Relaxed structures: InGaS2

Biaxial strain was applied to InGaS2 in the (0001) plane. Positive strain is tensile. Indices refer to the conventional cell of the ordered crystal (R3m). The atoms and the rest of the lattice relaxed, so that the only stress is the imposed one.

InGaS2 (R3m), relaxed in r2SCAN+D3(BJ) (VASP):
{"group": "R3m", "cell": {"a": 3.713, "c": 23.956}, "sites": [["Ga", "3a", 0, 0, 0.0012], ["In", "3a", 0, 0, 0.892], ["S", "3a", 0, 0, 0.1726], ["S", "3a", 0, 0, 0.3765]]}

InGaS2 (R3m), relaxed in rev-vdW-DF2 (Quantum ESPRESSO):
{"group": "R3m", "cell": {"a": 3.744, "c": 23.898}, "sites": [["Ga", "3a", 0, 0, 0.9985], ["In", "3a", 0, 0, 0.1085], ["S", "3a", 0, 0, 0.6221], ["S", "3a", 0, 0, 0.8286]]}

InGaS2 (R3m), relaxed in LDA (GPAW):
{"group": "R3m", "cell": {"a": 3.675, "c": 23.269}, "sites": [["Ga", "3a", 0, 0, 0.0017], ["In", "3a", 0, 0, 0.891], ["S", "3a", 0, 0, 0.1702], ["S", "3a", 0, 0, 0.3794]]}

InGaS2 (R3m), relaxed in r2SCAN+D4 (VASP):
{"group": "R3m", "cell": {"a": 3.716, "c": 24.119}, "sites": [["Ga", "3a", 0, 0, 0.0008], ["In", "3a", 0, 0, 0.8923], ["S", "3a", 0, 0, 0.1733], ["S", "3a", 0, 0, 0.3759]]}

InGaS2 (R3m), -1% biaxial strain in the (0001) plane, relaxed in r2SCAN+D3(BJ) (VASP):
{"group": "R3m", "cell": {"a": 3.675, "c": 24.106}, "sites": [["Ga", "3a", 0, 0, 0.9991], ["In", "3a", 0, 0, 0.1076], ["S", "3a", 0, 0, 0.6234], ["S", "3a", 0, 0, 0.8276]]}

InGaS2 (R3m), -1% biaxial strain in the (0001) plane, relaxed in rev-vdW-DF2 (Quantum ESPRESSO):
{"group": "R3m", "cell": {"a": 3.707, "c": 24.058}, "sites": [["Ga", "3a", 0, 0, 0.0011], ["In", "3a", 0, 0, 0.8919], ["S", "3a", 0, 0, 0.1713], ["S", "3a", 0, 0, 0.3779]]}

InGaS2 (R3m), -1% biaxial strain in the (0001) plane, relaxed in LDA (GPAW):
{"group": "R3m", "cell": {"a": 3.638, "c": 23.453}, "sites": [["Ga", "3a", 0, 0, 0.9988], ["In", "3a", 0, 0, 0.1085], ["S", "3a", 0, 0, 0.6206], ["S", "3a", 0, 0, 0.8298]]}

InGaS2 (R3m), -2% biaxial strain in the (0001) plane, relaxed in r2SCAN+D3(BJ) (VASP):
{"group": "R3m", "cell": {"a": 3.638, "c": 24.248}, "sites": [["Ga", "3a", 0, 0, 0.0005], ["In", "3a", 0, 0, 0.8928], ["S", "3a", 0, 0, 0.1722], ["S", "3a", 0, 0, 0.3768]]}

InGaS2 (R3m), -2% biaxial strain in the (0001) plane, relaxed in rev-vdW-DF2 (Quantum ESPRESSO):
{"group": "R3m", "cell": {"a": 3.669, "c": 24.212}, "sites": [["Ga", "3a", 0, 0, 0.9992], ["In", "3a", 0, 0, 0.1077], ["S", "3a", 0, 0, 0.622], ["S", "3a", 0, 0, 0.8288]]}

InGaS2 (R3m), -2% biaxial strain in the (0001) plane, relaxed in LDA (GPAW):
{"group": "R3m", "cell": {"a": 3.602, "c": 23.63}, "sites": [["Ga", "3a", 0, 0, 0.0008], ["In", "3a", 0, 0, 0.892], ["S", "3a", 0, 0, 0.1701], ["S", "3a", 0, 0, 0.3794]]}

InGaS2 (R3m), -2% biaxial strain in the (0001) plane, relaxed in r2SCAN+D4 (VASP):
{"group": "R3m", "cell": {"a": 3.641, "c": 24.371}, "sites": [["Ga", "3a", 0, 0, 0.0003], ["In", "3a", 0, 0, 0.893], ["S", "3a", 0, 0, 0.1728], ["S", "3a", 0, 0, 0.3763]]}

InGaS2 (R3m), -3% biaxial strain in the (0001) plane, relaxed in r2SCAN+D3(BJ) (VASP):
{"group": "R3m", "cell": {"a": 3.601, "c": 24.386}, "sites": [["Ga", "3a", 0, 0, 0.0002], ["In", "3a", 0, 0, 0.8931], ["S", "3a", 0, 0, 0.172], ["S", "3a", 0, 0, 0.3769]]}

InGaS2 (R3m), -3% biaxial strain in the (0001) plane, relaxed in rev-vdW-DF2 (Quantum ESPRESSO):
{"group": "R3m", "cell": {"a": 3.632, "c": 24.362}, "sites": [["Ga", "3a", 0, 0, 0.9995], ["In", "3a", 0, 0, 0.1072], ["S", "3a", 0, 0, 0.6219], ["S", "3a", 0, 0, 0.829]]}

InGaS2 (R3m), -3% biaxial strain in the (0001) plane, relaxed in LDA (GPAW):
{"group": "R3m", "cell": {"a": 3.565, "c": 23.803}, "sites": [["Ga", "3a", 0, 0, 0.9996], ["In", "3a", 0, 0, 0.1076], ["S", "3a", 0, 0, 0.6206], ["S", "3a", 0, 0, 0.83]]}

InGaS2 (R3m), -3% biaxial strain in the (0001) plane, other dimensions held, relaxed in r2SCAN+D3(BJ) (VASP):
{"group": "R3m", "cell": {"a": 3.601, "c": 23.959}, "sites": [["Ga", "3a", 0, 0, 0.0011], ["In", "3a", 0, 0, 0.8924], ["S", "3a", 0, 0, 0.1705], ["S", "3a", 0, 0, 0.3783]]}

InGaS2 (R3m), -3% biaxial strain in the (0001) plane, other dimensions held, relaxed in rev-vdW-DF2 (Quantum ESPRESSO):
{"group": "R3m", "cell": {"a": 3.632, "c": 23.897}, "sites": [["Ga", "3a", 0, 0, 0.9986], ["In", "3a", 0, 0, 0.108], ["S", "3a", 0, 0, 0.6204], ["S", "3a", 0, 0, 0.8306]]}

InGaS2 (R3m), -3% biaxial strain in the (0001) plane, other dimensions held, relaxed in LDA (GPAW):
{"group": "R3m", "cell": {"a": 3.565, "c": 23.27}, "sites": [["Ga", "3a", 0, 0, 0.9985], ["In", "3a", 0, 0, 0.1085], ["S", "3a", 0, 0, 0.6187], ["S", "3a", 0, 0, 0.832]]}
